Relaxed structures: InGaAl2Sb4

Biaxial strain was applied to InGaAl2Sb4 in the (0001) plane. Positive strain is tensile. Indices refer to the conventional cell of the ordered crystal (P3m1). The atoms and the rest of the lattice relaxed, so that the only stress is the imposed one.

InGaAl2Sb4 (P3m1), -1% biaxial strain in the (0001) plane, relaxed in PBEsol (VASP):
{"group": "P3m1", "cell": {"a": 4.36, "c": 14.564}, "sites": [["Al", "1a", 0, 0, 0.7557], ["Al", "1c", "2/3", "1/3", 0.0011], ["Ga", "1a", 0, 0, 0.245], ["In", "1c", "2/3", "1/3", 0.502], ["Sb", "1a", 0, 0, 0.4266], ["Sb", "1a", 0, 0, 0.9397], ["Sb", "1c", "2/3", "1/3", 0.1851], ["Sb", "1c", "2/3", "1/3", 0.695]]}

InGaAl2Sb4 (P3m1), -2% biaxial strain in the (0001) plane, relaxed in PBEsol (VASP):
{"group": "P3m1", "cell": {"a": 4.316, "c": 14.637}, "sites": [["Al", "1a", 0, 0, 0.7563], ["Al", "1c", "2/3", "1/3", 0.0017], ["Ga", "1a", 0, 0, 0.2455], ["In", "1c", "2/3", "1/3", 0.5027], ["Sb", "1a", 0, 0, 0.4258], ["Sb", "1a", 0, 0, 0.9391], ["Sb", "1c", "2/3", "1/3", 0.1847], ["Sb", "1c", "2/3", "1/3", 0.6944]]}

InGaAl2Sb4 (P3m1), -3% biaxial strain in the (0001) plane, relaxed in PBEsol (VASP):
{"group": "P3m1", "cell": {"a": 4.272, "c": 14.715}, "sites": [["Al", "1a", 0, 0, 0.7569], ["Al", "1c", "2/3", "1/3", 0.0024], ["Ga", "1a", 0, 0, 0.246], ["In", "1c", "2/3", "1/3", 0.5035], ["Sb", "1a", 0, 0, 0.425], ["Sb", "1a", 0, 0, 0.9385], ["Sb", "1c", "2/3", "1/3", 0.1842], ["Sb", "1c", "2/3", "1/3", 0.6937]]}

InGaAl2Sb4 (P3m1), -3% biaxial strain in the (0001) plane, other dimensions held, relaxed in PBEsol (VASP):
{"group": "P3m1", "cell": {"a": 4.272, "c": 14.496}, "sites": [["Al", "1a", 0, 0, 0.7564], ["Al", "1c", "2/3", "1/3", 0.0018], ["Ga", "1a", 0, 0, 0.2454], ["In", "1c", "2/3", "1/3", 0.5032], ["Sb", "1a", 0, 0, 0.4254], ["Sb", "1a", 0, 0, 0.939], ["Sb", "1c", "2/3", "1/3", 0.1846], ["Sb", "1c", "2/3", "1/3", 0.6944]]}
